Relaxed structures: VCr

The outermost plane of Cr on both faces of a (010) film of VCr was replaced by Fe, Mo or W. The film has 10 atoms in its cell. They relaxed, at the in-plane lattice that an earlier step gave it.

A (010) film of VCr, about 10 Å thick ({110} on the underlying cubic axes), relaxed in PBEsol (GPAW):
10
Lattice="3.9996 0 0 0 2.8766 0 0 0 21.2894" pbc="T T F"
V 0 1.438 6.477
Cr 2 0 6.623
V 0 0 8.565
Cr 2 1.438 8.57
Cr 2 0 10.645
V 0 1.438 10.645
V 0 0 12.725
Cr 2 1.438 12.72
Cr 2 0 14.667
V 0 1.438 14.813

A (010) film of VCr, about 10 Å thick ({110} on the underlying cubic axes), relaxed in r2SCAN (VASP):
10
Lattice="3.9996 0 0 0 2.8766 0 0 0 21.2894" pbc="T T F"
V 0 1.438 6.435
Cr 2 0 6.592
V 0 0 8.547
Cr 2 1.438 8.555
Cr 2 0 10.645
V 0 1.438 10.645
V 0 0 12.743
Cr 2 1.438 12.735
Cr 2 0 14.698
V 0 1.438 14.854

A (010) film of VCr, about 10 Å thick ({110} on the underlying cubic axes), with Fe for the outermost Cr, relaxed in PBEsol (GPAW) (doubtful):
10
Lattice="3.9996 0 0 0 2.8766 0 0 0 21.301" pbc="T T F"
V 0 1.438 6.434
Fe 2 0 6.704
V 0 0 8.57
Cr 2 1.438 8.569
Cr 2 0 10.65
V 0 1.438 10.65
V 0 0 12.731
Cr 2 1.438 12.732
Fe 2 0 14.597
V 0 1.438 14.867

A (010) film of VCr, about 10 Å thick ({110} on the underlying cubic axes), with Fe for the outermost Cr, relaxed in r2SCAN (VASP):
10
Lattice="3.9996 0 0 0 2.8766 0 0 0 21.301" pbc="T T F"
V 0 1.438 6.391
Fe 2 0 6.687
Cr 2 1.438 8.55
V 0 0 8.556
Cr 2 0 10.65
V 0 1.438 10.65
V 0 0 12.745
Cr 2 1.438 12.751
Fe 2 0 14.614
V 0 1.438 14.91

A (010) film of VCr, about 10 Å thick ({110} on the underlying cubic axes), with Mo for the outermost Cr, relaxed in PBEsol (GPAW):
10
Lattice="3.9996 0 0 0 2.8766 0 0 0 21.301" pbc="T T F"
Mo 2 0 6.399
V 0 1.438 6.474
V 0 0 8.563
Cr 2 1.438 8.588
Cr 2 0 10.65
V 0 1.438 10.65
V 0 0 12.738
Cr 2 1.438 12.713
V 0 1.438 14.827
Mo 2 0 14.902

A (010) film of VCr, about 10 Å thick ({110} on the underlying cubic axes), with Mo for the outermost Cr, relaxed in r2SCAN (VASP):
10
Lattice="3.9996 0 0 0 2.8766 0 0 0 21.301" pbc="T T F"
Mo 2 0 6.352
V 0 1.438 6.426
V 0 0 8.541
Cr 2 1.438 8.572
Cr 2 0 10.65
V 0 1.438 10.65
Cr 2 1.438 12.729
V 0 0 12.76
Mo 2 0 14.949
V 0 1.438 14.874

A (010) film of VCr, about 10 Å thick ({110} on the underlying cubic axes), with W for the outermost Cr, relaxed in PBEsol (GPAW):
10
Lattice="3.9996 0 0 0 2.8766 0 0 0 21.301" pbc="T T F"
W 2 0 6.404
V 0 1.438 6.449
V 0 0 8.561
Cr 2 1.438 8.592
Cr 2 0 10.65
V 0 1.438 10.65
V 0 0 12.74
Cr 2 1.438 12.709
W 2 0 14.897
V 0 1.438 14.852

A (010) film of VCr, about 10 Å thick ({110} on the underlying cubic axes), with W for the outermost Cr, relaxed in r2SCAN (VASP):
10
Lattice="3.9996 0 0 0 2.8766 0 0 0 21.301" pbc="T T F"
W 2 0 6.367
V 0 1.438 6.399
V 0 0 8.539
Cr 2 1.438 8.575
Cr 2 0 10.65
V 0 1.438 10.65
Cr 2 1.438 12.725
V 0 0 12.762
W 2 0 14.934
V 0 1.438 14.902
